Relaxed structures: TiMoN2

Biaxial strain was applied to TiMoN2 in the (0001) plane. Positive strain is tensile. The atoms and the rest of the lattice relaxed, so that the only stress is the imposed one.

TiMoN2 (P-6m2), -1% biaxial strain in the (0001) plane, relaxed in PBEsol (Quantum ESPRESSO):
{"group": "P-6m2", "cell": {"a": 2.811, "c": 5.547}, "sites": [["Mo", "1e", "2/3", "1/3", 0], ["N", "2h", "1/3", "2/3", 0.2456], ["Ti", "1f", "2/3", "1/3", 0.5]]}

TiMoN2 (P-6m2), +1% biaxial strain in the (0001) plane, relaxed in PBEsol (Quantum ESPRESSO):
{"group": "P-6m2", "cell": {"a": 2.868, "c": 5.505}, "sites": [["Mo", "1e", "2/3", "1/3", 0], ["N", "2h", "1/3", "2/3", 0.2457], ["Ti", "1f", "2/3", "1/3", 0.5]]}

TiMoN2 (P-6m2), +2% biaxial strain in the (0001) plane, relaxed in PBEsol (Quantum ESPRESSO):
{"group": "P-6m2", "cell": {"a": 2.897, "c": 5.486}, "sites": [["Mo", "1e", "2/3", "1/3", 0], ["N", "2h", "1/3", "2/3", 0.2458], ["Ti", "1f", "2/3", "1/3", 0.5]]}

TiMoN2 (P-6m2), +2% biaxial strain in the (0001) plane, other dimensions held, relaxed in PBEsol (Quantum ESPRESSO):
{"group": "P-6m2", "cell": {"a": 2.897, "c": 5.526}, "sites": [["Mo", "1e", "2/3", "1/3", 0], ["N", "2h", "1/3", "2/3", 0.2451], ["Ti", "1f", "2/3", "1/3", 0.5]]}
